Sc4MnSi3 (I4/mcm)

The starting structure is that of Nb4CrSi3 (I4/mcm), with Cr replaced by Mn, and Nb replaced by Sc.

Method
VASP relaxed the atoms and the lattice in PBE, with PBE PAW potentials (Si, Sc_sv, Mn_pv), a 520 eV cutoff, Gaussian smearing of 0.1 eV and 6×6×6 k-points along the computed cell's own vectors. The spins are collinear and spin–orbit coupling is left out, so no moment has an orbital part. An atom's moment is the part within a sphere round it, so the atoms' moments needn't add up to the cell's. In a test, such moments on V to Ni lay typically 0.2 to 0.4 μB from measured ordered moments. In a test, a search of spin orders like the one below ended with antiparallel spins for three in four known antiferromagnets, and with parallel ones for seven in eight ferromagnets.

Computing times, on virtual CPUs of a shared server
Method | k-points | Work | Runs | Total CPU time
PBE (VASP) | 6×6×6 | 1 cell of 16 atoms, relaxed | 4 | 2.2 h
A total includes any relaxation, mostly from another method's geometry, and further runs for band edges, spin states, other properties or references, whose cells and meshes can differ.

The PBE formation energy is against the pure elements, each relaxed by the same method, and has no fitted corrections. In a test on known compounds, such values lay typically 0.05 eV per atom from measured enthalpies, and over 0.18 in one case of ten. It doesn't show whether the crystal is stable against other compounds.

Structure
The crystal is tetragonal, I4/mcm (No. 140), with a = 10.350 Å, c = 5.167 Å. These and the sites are of the conventional cell, and the computed one has 16 atoms.

Element | Site | Position | Spin moment in PBE (μB)
Si | 8h | 0.1453, 0.3547, 0 | −0.03
Si | 4a | 0, 0, 1/4 | 0.01
Sc | 16k | 0.2210, 0.0854, 0 | −0.09
Mn | 4b | 0, 1/2, 1/4 | 2.32

Results
Net spin moment of the 16-atom cell: PBE gives 3.65 μB
Formation energy: PBE gives −0.692 eV/atom
Volume: PBE gives 17.30 Å³ per atom

In PBE the state given has parallel spins, and no gap or one of under 0.1 eV. Its spins started with sizes of 4 μB on Mn. The crystal was first relaxed from a start with parallel spins, and one other pattern of signs was then tried at that geometry. The first state is the one given. The other had antiparallel spins that cancel, and lay 61 meV per atom of Mn above it. An order that wasn't tried may lie lower. The relaxation kept the symmetry of the atoms and their starting spins. Any distortions of under 0.02 Å were then averaged out.